Relaxed structures: CaPdIn6

In CaPdIn6, a fraction x of the Pd atoms was replaced by Pt. Every composition used one cell of 16 atoms with 2 of these sites, and the atoms and the lattice relaxed.

CaPdIn6 (P4/mmm), relaxed in r2SCAN (VASP) (doubtful: the k-mesh, or the interpolation on it, may be too coarse):
{"group": "P4/mmm", "cell": {"a": 4.628, "c": 9.48}, "sites": [["Ca", "1a", 0, 0, 0], ["In", "2h", 0.5, 0.5, 0.1449], ["In", "4i", 0, 0.5, 0.3361], ["Pd", "1b", 0, 0, 0.5]]}

CaPdIn6 (P4/mmm), relaxed in PBEsol (VASP) (doubtful: the k-mesh, or the interpolation on it, may be too coarse):
{"group": "P4/mmm", "cell": {"a": 4.571, "c": 9.506}, "sites": [["Ca", "1a", 0, 0, 0], ["In", "2h", 0.5, 0.5, 0.1437], ["In", "4i", 0, 0.5, 0.3362], ["Pd", "1b", 0, 0, 0.5]]}

CaPdIn6 (P4/mmm), relaxed in optPBE-vdW (VASP):
{"group": "P4/mmm", "cell": {"a": 4.648, "c": 9.914}, "sites": [["Ca", "1a", 0, 0, 0], ["In", "2h", 0.5, 0.5, 0.1415], ["In", "4i", 0, 0.5, 0.3367], ["Pd", "1b", 0, 0, 0.5]]}

Ca2PdPtIn12 (I4/mmm), relaxed in PBEsol (VASP) (doubtful: the k-mesh, or the interpolation on it, may be too coarse):
{"group": "I4/mmm", "cell": {"a": 6.416, "c": 19.313}, "sites": [["Ca", "4e", 0, 0, 0.2479], ["In", "8g", 0, 0.5, 0.1791], ["In", "16m", 0.2494, 0.2494, 0.4181], ["Pd", "2b", 0, 0, 0.5], ["Pt", "2a", 0, 0, 0]]}

Ca2PdPtIn12 (I4/mmm), relaxed in optPBE-vdW (VASP):
{"group": "I4/mmm", "cell": {"a": 6.565, "c": 19.872}, "sites": [["Ca", "4e", 0, 0, 0.2446], ["In", "8g", 0, 0.5, 0.1793], ["In", "16m", 0.2495, 0.2495, 0.4185], ["Pd", "2b", 0, 0, 0.5], ["Pt", "2a", 0, 0, 0]]}

CaPtIn6 (P4/mmm), relaxed in r2SCAN (VASP) (doubtful: the k-mesh, or the interpolation on it, may be too coarse):
{"group": "P4/mmm", "cell": {"a": 4.579, "c": 9.691}, "sites": [["Ca", "1a", 0, 0, 0], ["In", "2h", 0.5, 0.5, 0.1423], ["In", "4i", 0, 0.5, 0.336], ["Pt", "1b", 0, 0, 0.5]]}

CaPtIn6 (P4/mmm), relaxed in PBEsol (VASP) (doubtful: the k-mesh, or the interpolation on it, may be too coarse):
{"group": "P4/mmm", "cell": {"a": 4.536, "c": 9.672}, "sites": [["Ca", "1a", 0, 0, 0], ["In", "2h", 0.5, 0.5, 0.1416], ["In", "4i", 0, 0.5, 0.3361], ["Pt", "1b", 0, 0, 0.5]]}

CaPtIn6 (P4/mmm), relaxed in optPBE-vdW (VASP):
{"group": "P4/mmm", "cell": {"a": 4.642, "c": 9.931}, "sites": [["Ca", "1a", 0, 0, 0], ["In", "2h", 0.5, 0.5, 0.1414], ["In", "4i", 0, 0.5, 0.3368], ["Pt", "1b", 0, 0, 0.5]]}
